Relaxed structures: MnCoP

Films of MnCoP with (010) faces were cut to different thicknesses. Each has the bulk's composition, and bare surfaces. The in-plane lattice was held at the bulk's, and all atoms relaxed.

The (010) surface of MnCoP (Pnma), 3.4 Å film, spin-polarized, relaxed in PBEsol:
12
Lattice="6.5922 0 0 0 5.7708 0 0 0 14.7062" pbc="T T F"
P 4.038 1.522 6.354
P 5.85 4.407 6.354
Co 6.146 0.824 6.581
Co 3.742 3.71 6.581
Mn 2.147 0.197 6.751
Mn 1.149 3.082 6.751
Mn 5.444 2.689 7.955
Mn 4.445 5.574 7.955
Co 2.85 2.061 8.125
Co 0.446 4.947 8.125
P 0.742 1.364 8.353
P 2.554 4.249 8.353

The (010) surface of MnCoP (Pnma), 5.1 Å film, spin-polarized, relaxed in PBEsol:
18
Lattice="6.5922 0 0 0 5.7708 0 0 0 16.4124" pbc="T T F"
P 4.137 1.52 6.444
P 5.751 4.406 6.444
Co 6.167 0.779 6.543
Co 3.721 3.665 6.543
Mn 2.227 0.208 6.634
Mn 1.069 3.093 6.634
P 0.751 1.363 8.206
Co 2.829 2.048 8.206
Mn 5.422 2.743 8.206
P 2.545 4.248 8.206
Co 0.467 4.933 8.206
Mn 4.466 5.629 8.206
Mn 2.227 0.208 9.779
Mn 1.069 3.093 9.779
Co 6.167 0.779 9.869
Co 3.721 3.665 9.869
P 4.137 1.52 9.968
P 5.751 4.406 9.968

The (010) surface of MnCoP (Pnma), 6.8 Å film, spin-polarized, relaxed in PBEsol:
24
Lattice="6.5922 0 0 0 5.7708 0 0 0 18.1186" pbc="T T F"
P 4.147 1.528 6.446
P 5.741 4.414 6.446
Co 6.175 0.779 6.54
Co 3.713 3.664 6.54
Mn 2.223 0.213 6.613
Mn 1.073 3.099 6.613
P 0.786 1.365 8.212
Co 2.844 2.056 8.209
Mn 5.456 2.731 8.189
P 2.51 4.25 8.212
Co 0.452 4.941 8.209
Mn 4.433 5.616 8.189
Mn 2.159 0.154 9.93
Co 6.14 0.83 9.909
P 4.082 1.521 9.907
Mn 1.137 3.04 9.93
Co 3.748 3.715 9.909
P 5.806 4.406 9.907
Mn 5.519 2.672 11.506
Mn 4.369 5.558 11.506
Co 2.879 2.107 11.578
Co 0.417 4.992 11.578
P 0.851 1.357 11.673
P 2.445 4.243 11.673
